Relaxed structures: Li3Al2

In Li3Al2, every Al atom was replaced by Zn, Ga or In. Each began in the structure of Li3Al2, and the atoms and the lattice relaxed within its symmetry.

Li3Zn2 (R-3m), relaxed in r2SCAN (VASP) (doubtful):
{"group": "R-3m", "cell": {"a": 4.34, "c": 13.61}, "sites": [["Li", "3a", 0, 0, 0], ["Li", "6c", 0, 0, 0.4036], ["Zn", "6c", 0, 0, 0.1915]]}

Li3Zn2 (R-3m), relaxed in PBE (Quantum ESPRESSO):
{"group": "R-3m", "cell": {"a": 4.385, "c": 13.636}, "sites": [["Li", "3a", 0, 0, 0], ["Li", "6c", 0, 0, 0.403], ["Zn", "6c", 0, 0, 0.1938]]}

Li3Ga2 (R-3m), relaxed in PBE (Quantum ESPRESSO):
{"group": "R-3m", "cell": {"a": 4.371, "c": 13.825}, "sites": [["Ga", "6c", 0, 0, 0.2011], ["Li", "3a", 0, 0, 0], ["Li", "6c", 0, 0, 0.4038]]}

Li3Ga2 (R-3m), held on the lattice of Li3Al2, relaxed in r2SCAN (VASP) (doubtful):
{"group": "R-3m", "cell": {"a": 4.439, "c": 14.119}, "sites": [["Ga", "6c", 0, 0, 0.1986], ["Li", "3a", 0, 0, 0], ["Li", "6c", 0, 0, 0.404]]}

Li3Ga2 (R-3m), held on the lattice of Li3Al2, relaxed in PBE (Quantum ESPRESSO):
{"group": "R-3m", "cell": {"a": 4.447, "c": 14.11}, "sites": [["Ga", "6c", 0, 0, 0.2006], ["Li", "3a", 0, 0, 0], ["Li", "6c", 0, 0, 0.404]]}
